Tetragonal Cs2K4Ni2O5 from first principles

The starting structure is that of Rb2K4Co2O5 (P42/mnm), with Co replaced by Ni, and Rb replaced by Cs.

VASP relaxed the atoms and the lattice in PBE+U, with PBE PAW potentials (O, K_sv, Ni_pv, Cs_sv), a 520 eV cutoff, Gaussian smearing of 0.05 eV, U = 6.2 eV on Ni d and 3×3×2 k-points along the computed cell's own vectors. r2SCAN was run once at that geometry, with no U, from the same starting spins. The spins are collinear and spin–orbit coupling is left out, so no moment has an orbital part. An atom's moment is the part within a sphere round it, so the atoms' moments needn't add up to the cell's. In a test, such moments on V to Ni lay typically 0.2 to 0.4 μB from measured ordered moments. In a test, a search of spin orders like the one below ended with antiparallel spins for three in four known antiferromagnets, and with parallel ones for seven in eight ferromagnets.

Computing times, on virtual CPUs of a shared server
Method | k-points | Work | Runs | Total CPU time
PBE+U (VASP) | 3×3×2 | 1 cell of 26 atoms, relaxed | 8 | 4.3 h
r2SCAN (VASP) | 3×3×2 | 1 cell of 26 atoms, fixed geometry | 1 | 68 min
A total includes any relaxation, mostly from another method's geometry, and further runs for band edges, spin states, other properties or references, whose cells and meshes can differ.

The PBE+U formation energy is against the pure elements, each relaxed by the same method but with no U on Ni. It includes the fitted corrections of Wang et al. (2021) that the Materials Project uses: −0.687 eV for each O and −2.541 eV for each Ni. In a test on known compounds, such values lay typically 0.05 eV per atom from measured enthalpies, and over 0.18 in one case of ten. It doesn't show whether the crystal is stable against other compounds.

The crystal is tetragonal (P42/mnm). Its 26-atom cell in extended XYZ format, in Å:
26
Lattice="6.8996 0 0 0 6.8996 0 0 0 11.7397" pbc="T T T"
O 0 0 5.87
O 3.45 3.45 0
O 1.931 1.931 4.225
O 4.969 4.969 4.225
O 1.931 1.931 7.515
O 5.381 1.519 10.095
O 1.519 5.381 10.095
O 1.519 5.381 1.645
O 4.969 4.969 7.515
O 5.381 1.519 1.645
K 0 3.45 2.935
K 0 3.45 8.805
K 3.45 3.45 9.091
K 0 0 3.222
K 0 0 8.518
K 3.45 3.45 2.648
K 3.45 0 2.935
K 3.45 0 8.805
Ni 4.785 2.114 0
Ni 1.335 1.335 5.87
Ni 5.564 5.564 5.87
Ni 2.114 4.785 0
Cs 5.608 5.608 0
Cs 4.742 2.158 5.87
Cs 2.158 4.742 5.87
Cs 1.292 1.292 0

Spin moments in μB, in the same order of atoms:
PBE+U: 0.00 0.00 0.11 −0.11 0.11 0.11 −0.11 −0.11 −0.11 0.11 0.00 0.00 0.00 0.00 0.00 0.00 0.00 0.00 1.59 1.59 −1.59 −1.59 0.00 0.00 0.00 0.00
r2SCAN: 0.00 0.00 0.17 −0.17 0.17 0.17 −0.17 −0.17 −0.17 0.17 0.00 0.00 0.00 0.00 0.00 0.00 0.00 0.00 1.36 1.36 −1.36 −1.36 0.00 0.00 0.00 0.00

Property | Method and value
Net spin moment of the 26-atom cell | PBE+U gives 0.00 μB, r2SCAN gives 0.00 μB
Formation energy | PBE+U gives −1.287 eV/atom
Volume | PBE+U gives 21.49 Å³ per atom

In PBE+U the state given has antiparallel spins that cancel, and a gap at the computed k-points. Its spins started with sizes of 3 μB on Ni. The crystal was first relaxed from a start with parallel spins, and two other patterns of signs were then tried at that geometry. The lower lay 56 meV per atom of Ni below the first state, so it was relaxed in its turn and is the one given. The first had parallel spins, with a net moment of 8.00 μB for this cell. An order that wasn't tried may lie lower. The relaxation kept the symmetry of the atoms and their starting spins. Any distortions of under 0.02 Å were then averaged out.